Relaxed structures: CSe2

The crystal structure of CSe2 was changed from Pbcn to P42/mnm, P41212 or octahedral (1T). The composition was held, and the atoms and the lattice relaxed within each structure's symmetry.

CSe2 (Pbcn), relaxed in r2SCAN+rVV10 (our DFT code):
{"group": "Pbcn", "cell": {"a": 6.071, "b": 7.938, "c": 7.233}, "sites": [["C", "4c", 0, 0.3615, 0.75], ["Se", "8d", 0.234, 0.3584, 0.877]]}

CSe2 (Pbcn), relaxed in LDA (Quantum ESPRESSO):
{"group": "Pbcn", "cell": {"a": 5.766, "b": 7.554, "c": 6.936}, "sites": [["C", "4c", 0, 0.3618, 0.75], ["Se", "8d", 0.2451, 0.3561, 0.8843]]}

CSe2 (P42/mnm), started as P42/mnm, relaxed in LDA (Quantum ESPRESSO) (doubtful: it relaxed to a cell whose proportions differ from the given one's by over 8%):
{"group": "P4_2/mnm", "cell": {"a": 5.433, "c": 5.331}, "sites": [["C", "2a", 0, 0, 0], ["Se", "4f", 0.22, 0.22, 0]]}

CSe2 (P42/mnm), started as P41212, unstable to distortion according to a learned potential, relaxed in r2SCAN+rVV10 (our DFT code):
{"group": "P4_2/mnm", "cell": {"a": 6.495, "c": 4.252}, "sites": [["C", "2b", 0, 0, 0.5], ["Se", "4g", 0.1842, 0.1842, 0.5]]}

CSe2 (P42/mnm), started as P41212, unstable to distortion according to a learned potential, relaxed in rVV10 (VASP):
{"group": "P4_2/mnm", "cell": {"a": 6.44, "c": 4.269}, "sites": [["C", "2b", 0, 0, 0.5], ["Se", "4g", 0.1887, 0.1887, 0.5]]}

CSe2 (P42/mnm), started as P41212, unstable to distortion according to a learned potential, relaxed in LDA (Quantum ESPRESSO):
{"group": "P4_2/mnm", "cell": {"a": 6.141, "c": 4.174}, "sites": [["C", "2b", 0, 0, 0.5], ["Se", "4g", 0.1949, 0.1949, 0.5]]}
